Relaxed structures: LuCo3B2

In LuCo3B2, one Lu atom in 6 was replaced by Sc, Y or Zr. All runs used one cell of 36 atoms, in which the atoms and the lattice relaxed.

LuCo3B2 (P6/mmm), relaxed in r2SCAN+SOC:
{"group": "P6/mmm", "cell": {"a": 4.933, "c": 2.954}, "sites": [["B", "2c", "1/3", "2/3", 0], ["Co", "3g", 0, 0.5, 0.5], ["Lu", "1a", 0, 0, 0]]}

LuCo3B2 (P6/mmm), relaxed in HSE06:
{"group": "P6/mmm", "cell": {"a": 5.031, "c": 2.824}, "sites": [["B", "2c", "1/3", "2/3", 0], ["Co", "3g", 0, 0.5, 0.5], ["Lu", "1a", 0, 0, 0]]}

Sc substituting for Lu in LuCo3B2 (P6/mmm), 1 in 6, relaxed in r2SCAN:
{"group": "R-3m", "cell": {"a": 8.533, "c": 17.686}, "sites": [["B", "18f", 0, 0.3329, 0], ["B", "18g", 0, 0.3337, 0.5], ["Co", "18h", 0.0001, 0.5001, 0.9166], ["Co", "18h", 0.0014, 0.5007, 0.584], ["Co", "18h", 0.0015, 0.5007, 0.7495], ["Lu", "3b", 0, 0, 0.5], ["Lu", "6c", 0, 0, 0.1656], ["Lu", "6c", 0, 0, 0.3331], ["Sc", "3a", 0, 0, 0]]}

Sc substituting for Lu in LuCo3B2 (P6/mmm), 1 in 6, relaxed in PBEsol:
{"group": "R-3m", "cell": {"a": 8.452, "c": 17.847}, "sites": [["B", "18f", 0, 0.3328, 0], ["B", "18g", 0, 0.3336, 0.5], ["Co", "18h", 0.0001, 0.5001, 0.9166], ["Co", "18h", 0.0015, 0.5008, 0.5839], ["Co", "18h", 0.0016, 0.5008, 0.7496], ["Lu", "3b", 0, 0, 0.5], ["Lu", "6c", 0, 0, 0.1657], ["Lu", "6c", 0, 0, 0.3331], ["Sc", "3a", 0, 0, 0]]}

Sc substituting for Lu in LuCo3B2 (P6/mmm), 1 in 6, relaxed in r2SCAN+SOC:
{"group": "R-3m", "cell": {"a": 8.532, "c": 17.673}, "sites": [["B", "18f", 0, 0.3329, 0], ["B", "18g", 0, 0.3336, 0.5], ["Co", "18h", 0.0001, 0.5001, 0.9166], ["Co", "18h", 0.0013, 0.5007, 0.5839], ["Co", "18h", 0.0014, 0.5007, 0.7495], ["Lu", "3b", 0, 0, 0.5], ["Lu", "6c", 0, 0, 0.1656], ["Lu", "6c", 0, 0, 0.3331], ["Sc", "3a", 0, 0, 0]]}

Sc substituting for Lu in LuCo3B2 (P6/mmm), 1 in 6, relaxed in HSE06:
{"group": "R-3m", "cell": {"a": 8.706, "c": 16.871}, "sites": [["B", "18f", 0, 0.3328, 0], ["B", "18g", 0, 0.3332, 0.5], ["Co", "18h", 0.0001, 0.5, 0.9166], ["Co", "18h", 0.0012, 0.5006, 0.5838], ["Co", "18h", 0.0013, 0.5007, 0.7495], ["Lu", "3b", 0, 0, 0.5], ["Lu", "6c", 0, 0, 0.1651], ["Lu", "6c", 0, 0, 0.3329], ["Sc", "3a", 0, 0, 0]]}

Y substituting for Lu in LuCo3B2 (P6/mmm), 1 in 6, relaxed in r2SCAN:
{"group": "R-3m", "cell": {"a": 8.565, "c": 17.737}, "sites": [["B", "18f", 0, 0.3343, 0], ["B", "18g", 0, 0.3334, 0.5], ["Co", "18h", 0, 0.5, 0.0836], ["Co", "18h", 0.0015, 0.5007, 0.417], ["Co", "18h", 0.0015, 0.5008, 0.2498], ["Lu", "3b", 0, 0, 0.5], ["Lu", "6c", 0, 0, 0.1669], ["Lu", "6c", 0, 0, 0.3334], ["Y", "3a", 0, 0, 0]]}

Y substituting for Lu in LuCo3B2 (P6/mmm), 1 in 6, relaxed in PBEsol:
{"group": "R-3m", "cell": {"a": 8.482, "c": 17.891}, "sites": [["B", "18f", 0, 0.3345, 0], ["B", "18g", 0, 0.3336, 0.5], ["Co", "18h", 0, 0.5, 0.9163], ["Co", "18h", 0.0014, 0.5007, 0.2499], ["Co", "18h", 0.0015, 0.5007, 0.4169], ["Lu", "3b", 0, 0, 0.5], ["Lu", "6c", 0, 0, 0.1668], ["Lu", "6c", 0, 0, 0.3334], ["Y", "3a", 0, 0, 0]]}

Y substituting for Lu in LuCo3B2 (P6/mmm), 1 in 6, relaxed in r2SCAN+SOC:
{"group": "R-3m", "cell": {"a": 8.565, "c": 17.722}, "sites": [["B", "18f", 0, 0.3343, 0], ["B", "18g", 0, 0.3334, 0.5], ["Co", "18h", 0, 0.5, 0.0836], ["Co", "18h", 0.0015, 0.5008, 0.417], ["Co", "18h", 0.0016, 0.5008, 0.2498], ["Lu", "3b", 0, 0, 0.5], ["Lu", "6c", 0, 0, 0.1669], ["Lu", "6c", 0, 0, 0.3334], ["Y", "3a", 0, 0, 0]]}

Y substituting for Lu in LuCo3B2 (P6/mmm), 1 in 6, relaxed in HSE06:
{"group": "R-3m", "cell": {"a": 8.725, "c": 16.961}, "sites": [["B", "18f", 0, 0.3334, 0], ["B", "18g", 0, 0.3335, 0.5], ["Co", "18h", 0, 0.5, 0.0833], ["Co", "18h", 0.0008, 0.5004, 0.4169], ["Co", "18h", 0.0008, 0.5004, 0.2498], ["Lu", "3b", 0, 0, 0.5], ["Lu", "6c", 0, 0, 0.1666], ["Lu", "6c", 0, 0, 0.3334], ["Y", "3a", 0, 0, 0]]}

Zr substituting for Lu in LuCo3B2 (P6/mmm), 1 in 6, relaxed in r2SCAN:
{"group": "R-3m", "cell": {"a": 8.51, "c": 17.812}, "sites": [["B", "18f", 0, 0.3328, 0], ["B", "18g", 0, 0.3335, 0.5], ["Co", "18h", 0.0001, 0.5001, 0.9168], ["Co", "18h", 0.0026, 0.5013, 0.5838], ["Co", "18h", 0.0027, 0.5014, 0.7498], ["Lu", "3b", 0, 0, 0.5], ["Lu", "6c", 0, 0, 0.1673], ["Lu", "6c", 0, 0, 0.3335], ["Zr", "3a", 0, 0, 0]]}

Zr substituting for Lu in LuCo3B2 (P6/mmm), 1 in 6, relaxed in PBEsol:
{"group": "R-3m", "cell": {"a": 8.436, "c": 17.938}, "sites": [["B", "18f", 0, 0.3326, 0], ["B", "18g", 0, 0.3333, 0.5], ["Co", "18h", 0, 0.5, 0.9168], ["Co", "18h", 0.0026, 0.5013, 0.5837], ["Co", "18h", 0.0027, 0.5013, 0.7497], ["Lu", "3b", 0, 0, 0.5], ["Lu", "6c", 0, 0, 0.1673], ["Lu", "6c", 0, 0, 0.3335], ["Zr", "3a", 0, 0, 0]]}

Zr substituting for Lu in LuCo3B2 (P6/mmm), 1 in 6, relaxed in r2SCAN+SOC:
{"group": "R-3m", "cell": {"a": 8.509, "c": 17.799}, "sites": [["B", "18f", 0, 0.3328, 0], ["B", "18g", 0, 0.3335, 0.5], ["Co", "18h", 0.0001, 0.5001, 0.9168], ["Co", "18h", 0.0025, 0.5013, 0.5838], ["Co", "18h", 0.0026, 0.5013, 0.7498], ["Lu", "3b", 0, 0, 0.5], ["Lu", "6c", 0, 0, 0.1672], ["Lu", "6c", 0, 0, 0.3335], ["Zr", "3a", 0, 0, 0]]}

Zr substituting for Lu in LuCo3B2 (P6/mmm), 1 in 6, relaxed in HSE06:
{"group": "R-3m", "cell": {"a": 8.62, "c": 17.228}, "sites": [["B", "18f", 0, 0.3323, 0], ["B", "18g", 0, 0.3336, 0.5], ["Co", "18h", 0.0001, 0.5001, 0.917], ["Co", "18h", 0.0029, 0.5014, 0.5839], ["Co", "18h", 0.003, 0.5015, 0.75], ["Lu", "3b", 0, 0, 0.5], ["Lu", "6c", 0, 0, 0.1671], ["Lu", "6c", 0, 0, 0.3335], ["Zr", "3a", 0, 0, 0]]}
